Relaxed structures: Fe2P2S3Se3

Sheets with different numbers of (001) layers were taken from layered Fe2P2S3Se3, stacked as in the bulk. Indices refer to the conventional cell of the ordered crystal (Cm). Each sheet stands free in vacuum, and its atoms and in-plane lattice relaxed.

A sheet of Fe2P2S3Se3 (Cm), 1 layer, spin-polarized, relaxed in rVV10:
10
Lattice="6.1293 -0.0116 0 -3.0646 5.3197 0 0 0 16.3398" pbc="T T F"
Se -2.026 3.517 6.442
S 4.079 0.009 6.606
S 1.01 1.784 6.606
P -0.032 0.056 7.064
Fe 3.108 1.742 8.123
Fe -0.002 3.494 8.123
P -0.03 0.051 9.296
S -1.042 1.808 9.711
Se 2.132 -0.001 9.851
Se 1.996 3.463 9.851

A sheet of Fe2P2S3Se3 (Cm), 2 layers, spin-polarized, relaxed in rVV10:
20
Lattice="6.1261 -0.0138 0 -3.0649 5.3203 0 0 0 22.8477" pbc="T T F"
Se -2.038 3.538 6.409
S 4.064 0.032 6.591
S 0.995 1.807 6.591
P -0.046 0.079 7.044
Fe 3.164 1.78 8.113
Fe -0.065 3.462 8.113
P -0.022 0.039 9.277
S -1.035 1.797 9.718
Se 1.994 3.443 9.813
Se -0.917 5.308 9.813
Se -3.035 5.268 13.014
S 3.06 1.768 13.121
S -0.003 3.546 13.121
P -1.049 1.821 13.591
Fe 2.021 3.489 14.644
Fe -0.971 5.308 14.644
P -1.063 1.845 15.823
S -2.074 3.6 16.219
Se 1.101 1.786 16.384
Se 0.964 5.25 16.384
